Mg3Cd2BeS3Te3 (Cm)

Mg3Cd2BeS3Te3 was derived from Cd5ZnS3Te3 (Cm; itself made from CdS by substitution) by replacing Zn by Be, then replacing 60% of the Cd by Mg in an ordered pattern.

How was it computed?
We optimised the atoms and lattice with plane-wave r2SCAN in VASP, keeping the symmetry. We then ran the hybrid HSE06 (VASP) on the result.

Computing times, on virtual CPUs of a shared Intel Xeon server
Method | k-points | One run
r2SCAN (VASP) | 6×6×3 | not given
rSCAN (GPAW) | 6×6×3 | 23 min on 8 CPUs
r2SCAN50 (VASP) | 3×3×2 | not given
HSE06 (VASP) | 3×3×2 | not given
One run is the wall time to compute the 12-atom cell from scratch, at fixed geometry with those k-points, plus any analysis of its bands, orbitals and charges, which differs between methods.

Spin-orbit coupling is left out of the properties listed below, though the crystal holds Te. The formation energy's elemental references include the S8 molecule. Optical values are for the mean permittivity over polarisations, from direct transitions, broadened by 0.1 eV or more, and lack excitons, local fields and phonons. They have a k-mesh of their own (8×8×4), which can leave them a few per cent off. For HSE06 they come from the transitions of r2SCAN, all moved by the difference between the direct gaps, which can jump by a few tenths of an eV where that gap changes its k-point or its bands. The onset of absorption is not the band gap. In tests on known crystals, it was typically 23% too low in PBEsol and 8% too low in r2SCAN, but 9% too high with the hybrid HSE06.

What does the calculation predict?
Property | Method and value
Band gap (eV) | r2SCAN gives 1.92, HSE06 gives 2.35
Formation energy (eV/atom) | r2SCAN gives −0.964
Volume per atom (Å³) | r2SCAN gives 26.74
Onset of strong absorption (10 per μm), in eV | r2SCAN gives 3.57, HSE06 gives 3.93

In r2SCAN the gap is nearly direct; the valence edge is mainly Te p; the conduction edge is mainly Cd s and S s. r2SCAN50 typically makes a semiconductor's gap 2.2 eV too wide. The hybrid r2SCAN50 in the program VASP disagrees on the band gap, giving 4.69 eV.

What is known of its stability?
At 0 K, the machine-learned potential PET-OMat-S+D3(BJ) finds no imaginary vibration in a supercell of 24 atoms. Its r2SCAN energy of mixing from Cd5BeS3Te3 and Mg5BeS3Te3 in the Cm structure is +28 meV/atom.

Where are the atoms?
data_Mg3Cd2BeS3Te3
_symmetry_space_group_name_H-M 'Cm'
_symmetry_Int_Tables_number 8
_cell_length_a 15.871
_cell_length_b 4.26
_cell_length_c 9.823
_cell_angle_alpha 90
_cell_angle_beta 104.88
_cell_angle_gamma 90
loop_
_atom_site_label
_atom_site_fract_x
_atom_site_fract_y
_atom_site_fract_z
S1 0.9893 0 0.3702
S2 0.9421 0 0.7126
S3 0.5902 0 0.075
Be1 0.0375 0 0.5928
Mg1 0.4116 0 0.2929
Cd1 0.1053 0 0.2283
Mg2 0.7862 0 0.5844
Mg3 0.7064 0 0.9535
Cd2 0.4561 0 0.8639
Te1 0.2712 0 0.4082
Te2 0.6279 0 0.6646
Te3 0.3221 0 0.0076